TiCu4Al3 (I4/mmm)

TiCu4Al3 was built from TiRu4Al3 (I4/mmm) by replacing Ru by Cu.

How was it computed?
Structure relaxed by r2SCAN in a DFT program. Relaxed separately: the hybrid HSE06, PBEsol and the machine-learned potential MACE-MPA-0.

Computing times, on virtual CPUs of a shared AMD EPYC server
Method | k-points | One run
r2SCAN | 9×9×9 | 43 s on 1 CPU
PBEsol | 9×9×9 | 29 s on 1 CPU
r2SCAN+SOC | 9×9×9 | 1.8 min on 4 CPUs
HSE06 | 7×7×7 | 39 s on 6 CPUs
MACE-MPA-0 | n/a | under 1 s on 1 CPU
One run is the wall time to compute the 8-atom cell from scratch, at fixed geometry with those k-points, plus any analysis of its bands, orbitals and charges, which differs between methods.

HSE06 tends to make a metal's bands too wide and its moments too large, so a GGA is often nearer to measurement. The density of states is a broadened average over interpolated bands, and can be 20% or more from the value at the Fermi level itself.

What does the calculation predict?
Formation energy (eV/atom): r2SCAN gives −0.236, HSE06 gives −0.201, PBEsol gives −0.228, MACE-MPA-0 gives −0.237
Volume per atom (Å³): r2SCAN gives 13.24, HSE06 gives 13.46, PBEsol gives 13.15, MACE-MPA-0 gives 13.60
Bulk modulus (GPa): HSE06 gives 126, PBEsol gives 135, MACE-MPA-0 gives 129
Density of states at E_F (states/eV per atom): r2SCAN gives 0.51, HSE06 gives 0.27, PBEsol gives 0.56
Shear modulus (GPa): PBEsol gives 44, MACE-MPA-0 gives 52
Debye temperature from elasticity (K): PBEsol gives 385, MACE-MPA-0 gives 418
Highest phonon at Γ (cm⁻¹): r2SCAN gives 339, HSE06 gives 304, PBEsol gives 337, MACE-MPA-0 gives 313

It has no band gap in r2SCAN, and the states at the Fermi level are mainly Ti d and Al p. It has none in HSE06 either.

What is known of its stability?
At 0 K, r2SCAN finds no imaginary vibration at the zone centre.

Where are the atoms?
data_TiCu4Al3
_symmetry_space_group_name_H-M 'I4/mmm'
_symmetry_Int_Tables_number 139
_cell_length_a 4.034
_cell_length_b 4.034
_cell_length_c 13.012
_cell_angle_alpha 90
_cell_angle_beta 90
_cell_angle_gamma 90
loop_
_atom_site_label
_atom_site_fract_x
_atom_site_fract_y
_atom_site_fract_z
Al1 0 0 0.5
Al2 0 0 0.2457
Ti1 0 0 0
Cu1 0 0.5 0.1302